Relaxed structures: NbFeZn2

Films of NbFeZn2 with (110) faces were cut to different thicknesses. Each has the bulk's composition, and bare surfaces. The in-plane lattice was held at the bulk's, and all atoms relaxed.

The (110) surface of NbFeZn2 (P4/mmm), 3.9 Å film, spin-polarized, relaxed in PBEsol (Quantum ESPRESSO):
8
Lattice="7.501 0 0 0 3.8439 0 0 0 14.9267" pbc="T T F"
Zn 2.018 0 6.45
Zn 5.483 0 6.45
Nb 0 1.922 6.554
Fe 3.75 1.922 6.736
Fe 3.75 0 8.191
Nb 0 0 8.373
Zn 2.018 1.922 8.477
Zn 5.483 1.922 8.477

The (110) surface of NbFeZn2 (P4/mmm), 5.8 Å film, spin-polarized, relaxed in PBEsol (Quantum ESPRESSO):
12
Lattice="7.501 0 0 0 3.8439 0 0 0 16.8535" pbc="T T F"
Zn 2.052 0 6.476
Zn 5.449 0 6.476
Nb 0 1.922 6.523
Fe 3.75 1.922 6.784
Nb 0 0 8.427
Fe 3.75 0 8.427
Zn 1.96 1.922 8.427
Zn 5.541 1.922 8.427
Fe 3.75 1.922 10.07
Nb 0 1.922 10.331
Zn 2.052 0 10.377
Zn 5.449 0 10.377

The (110) surface of NbFeZn2 (P4/mmm), 7.7 Å film, spin-polarized, relaxed in PBEsol (Quantum ESPRESSO):
16
Lattice="7.501 0 0 0 3.8439 0 0 0 18.7802" pbc="T T F"
Zn 2.058 0 6.466
Zn 5.443 0 6.466
Nb 0 1.922 6.482
Fe 3.75 1.922 6.783
Nb 0 0 8.343
Fe 3.75 0 8.398
Zn 1.991 1.922 8.471
Zn 5.51 1.922 8.471
Zn 1.991 0 10.309
Zn 5.51 0 10.309
Nb 0 1.922 10.437
Fe 3.75 1.922 10.382
Fe 3.75 0 11.998
Nb 0 0 12.298
Zn 2.058 1.922 12.314
Zn 5.443 1.922 12.314
